Computed properties of Ba2CuAgCd2S5 (Cm)

This crystal was built from Ba2Cu2Cd2S5 (C2/m) by replacing 50% of the Cu by Ag in an ordered pattern.

How was it computed?
HSE06: hybrid DFT, gave the structure
r2SCAN: meta-GGA DFT, relaxed for itself
PET-OMAD-S+D3(BJ): machine-learned potential, relaxed for itself

Computing times, on virtual CPUs of a shared Intel Xeon server
Method | k-points | One run
HSE06 | 4×4×2 | 2.5 min on 2 CPUs
r2SCAN | 7×7×3 | 5.2 min on 1 CPU
r2SCAN+D4 | 7×7×3 | 3.7 min on 1 CPU
HISS | 4×4×2 | 3.2 min on 2 CPUs
PET-OMAD-S+D3(BJ) | n/a | under 1 s on 1 CPU
One run is the wall time to compute the 11-atom cell from scratch, at fixed geometry with those k-points, plus any analysis of its bands, orbitals and charges, which differs between methods. Semilocal runs correct the energies, forces and stresses of HSE06 and HISS for a coarse k-mesh, and a single run's time leaves them out.

The formation energy's elemental references include the S8 molecule. The HSE06 k-mesh is coarse, which can put its gap about 0.05 eV off.

Where are the atoms?
Monoclinic, Cm (No. 8), with a = 14.556 Å, b = 4.182 Å, c = 9.596 Å, β = 114.9°
S 2a (0.0048, 0, 0.005), 2a (0.1227, 0, 0.434), 2a (0.8669, 0, 0.581), 2a (0.3318, 0, 0.170), 2a (0.6587, 0, 0.799)
Ag 2a (0.3922, 0, 0.459)
Cu 2a (0.6249, 0, 0.540)
Cd 2a (0.0518, 0, 0.771), 2a (0.9446, 0, 0.225)
Ba 2a (0.3297, 0, 0.807), 2a (0.6720, 0, 0.210)

What does the calculation predict?
Property | HSE06 | r2SCAN | PET-OMAD-S+D3(BJ)
Band gap (eV) | 2.05 | 1.36 | n/a
Formation energy (eV/atom) | −1.189 | −1.250 | −1.138
Volume per atom (Å³) | 24.09 | 23.79 | 21.58
Bulk modulus (GPa) | n/a | n/a | 53

In HSE06 the gap is direct. The hybrid HISS in a DFT program disagrees on the band gap, giving 2.57 eV.

What is known of its stability?
At 0 K, HSE06 finds no imaginary vibration at the zone centre. Its HSE06 energy of mixing from Ba2Cu2Cd2S5 and Ba2Ag2Cd2S5 in the C2/m structure is +4 meV/atom.